Relaxed structures: Sc4GeSe3

Biaxial strain was applied to Sc4GeSe3 in the (001) plane. Positive strain is tensile. Indices refer to the conventional cell of the ordered crystal (P2/c). On the cubic axes of the simpler crystal in which Ge and Se aren't told apart, (001) is of the type {111}. The atoms and the rest of the lattice relaxed, so that the only stress is the imposed one.

Sc4GeSe3 (P2/c), relaxed in PBEsol (GPAW):
{"group": "P2/c", "cell": {"a": 6.641, "b": 7.66, "c": 6.617, "beta": 109.45}, "sites": [["Ge", "2e", 0, 0.3766, 0.25], ["Sc", "4g", 0.2421, 0.3792, 0.0013], ["Sc", "4g", 0.2433, 0.1334, 0.4914], ["Se", "2e", 0, 0.1233, 0.75], ["Se", "2f", 0.5, 0.1215, 0.25], ["Se", "2f", 0.5, 0.3734, 0.75]]}

Sc4GeSe3 (P2/c), -1% biaxial strain in the (001) plane, relaxed in r2SCAN (VASP):
{"group": "P2/c", "cell": {"a": 6.672, "b": 7.695, "c": 6.755, "beta": 109.15}, "sites": [["Ge", "2e", 0, 0.3764, 0.25], ["Sc", "4g", 0.2389, 0.3809, 0.0014], ["Sc", "4g", 0.2423, 0.1353, 0.4895], ["Se", "2e", 0, 0.1229, 0.75], ["Se", "2f", 0.5, 0.1212, 0.25], ["Se", "2f", 0.5, 0.3728, 0.75]]}

Sc4GeSe3 (P2/c), -1% biaxial strain in the (001) plane, relaxed in PBEsol (GPAW):
{"group": "P2/c", "cell": {"a": 6.574, "b": 7.583, "c": 6.668, "beta": 109.11}, "sites": [["Ge", "2e", 0, 0.3766, 0.25], ["Sc", "4g", 0.2426, 0.379, 0.0015], ["Sc", "4g", 0.2437, 0.1328, 0.4916], ["Se", "2e", 0, 0.1238, 0.75], ["Se", "2f", 0.5, 0.1214, 0.25], ["Se", "2f", 0.5, 0.3731, 0.75]]}

Sc4GeSe3 (P2/c), -2% biaxial strain in the (001) plane, relaxed in r2SCAN (VASP):
{"group": "P2/c", "cell": {"a": 6.604, "b": 7.617, "c": 6.8, "beta": 108.83}, "sites": [["Ge", "2e", 0, 0.3763, 0.25], ["Sc", "4g", 0.2396, 0.3806, 0.0015], ["Sc", "4g", 0.2427, 0.1345, 0.4898], ["Se", "2e", 0, 0.1233, 0.75], ["Se", "2f", 0.5, 0.1212, 0.25], ["Se", "2f", 0.5, 0.3726, 0.75]]}

Sc4GeSe3 (P2/c), -2% biaxial strain in the (001) plane, relaxed in PBEsol (GPAW):
{"group": "P2/c", "cell": {"a": 6.508, "b": 7.507, "c": 6.72, "beta": 108.77}, "sites": [["Ge", "2e", 0, 0.3766, 0.25], ["Sc", "4g", 0.2431, 0.3788, 0.0015], ["Sc", "4g", 0.2441, 0.1322, 0.4919], ["Se", "2e", 0, 0.1242, 0.75], ["Se", "2f", 0.5, 0.1215, 0.25], ["Se", "2f", 0.5, 0.3729, 0.75]]}

Sc4GeSe3 (P2/c), -3% biaxial strain in the (001) plane, relaxed in r2SCAN (VASP):
{"group": "P2/c", "cell": {"a": 6.537, "b": 7.539, "c": 6.847, "beta": 108.51}, "sites": [["Ge", "2e", 0, 0.3762, 0.25], ["Sc", "4g", 0.2402, 0.3803, 0.0015], ["Sc", "4g", 0.2432, 0.1338, 0.4901], ["Se", "2e", 0, 0.1237, 0.75], ["Se", "2f", 0.5, 0.1213, 0.25], ["Se", "2f", 0.5, 0.3724, 0.75]]}

Sc4GeSe3 (P2/c), -3% biaxial strain in the (001) plane, relaxed in PBEsol (GPAW):
{"group": "P2/c", "cell": {"a": 6.441, "b": 7.43, "c": 6.774, "beta": 108.44}, "sites": [["Ge", "2e", 0, 0.3765, 0.25], ["Sc", "4g", 0.2435, 0.3787, 0.0014], ["Sc", "4g", 0.2444, 0.1316, 0.4923], ["Se", "2e", 0, 0.1245, 0.75], ["Se", "2f", 0.5, 0.1216, 0.25], ["Se", "2f", 0.5, 0.3728, 0.75]]}

Sc4GeSe3 (P2/c), -3% biaxial strain in the (001) plane, other dimensions held, relaxed in r2SCAN (VASP):
{"group": "P2/c", "cell": {"a": 6.537, "b": 7.539, "c": 6.69, "beta": 108.93}, "sites": [["Ge", "2e", 0, 0.3762, 0.25], ["Sc", "4g", 0.241, 0.3798, 0.0014], ["Sc", "4g", 0.2433, 0.1334, 0.4909], ["Se", "2e", 0, 0.1237, 0.75], ["Se", "2f", 0.5, 0.1213, 0.25], ["Se", "2f", 0.5, 0.3728, 0.75]]}

Sc4GeSe3 (P2/c), -3% biaxial strain in the (001) plane, other dimensions held, relaxed in PBEsol (GPAW):
{"group": "P2/c", "cell": {"a": 6.441, "b": 7.43, "c": 6.595, "beta": 108.9}, "sites": [["Ge", "2e", 0, 0.3766, 0.25], ["Sc", "4g", 0.2443, 0.3781, 0.0014], ["Sc", "4g", 0.2445, 0.1313, 0.4929], ["Se", "2e", 0, 0.1244, 0.75], ["Se", "2f", 0.5, 0.1216, 0.25], ["Se", "2f", 0.5, 0.3732, 0.75]]}
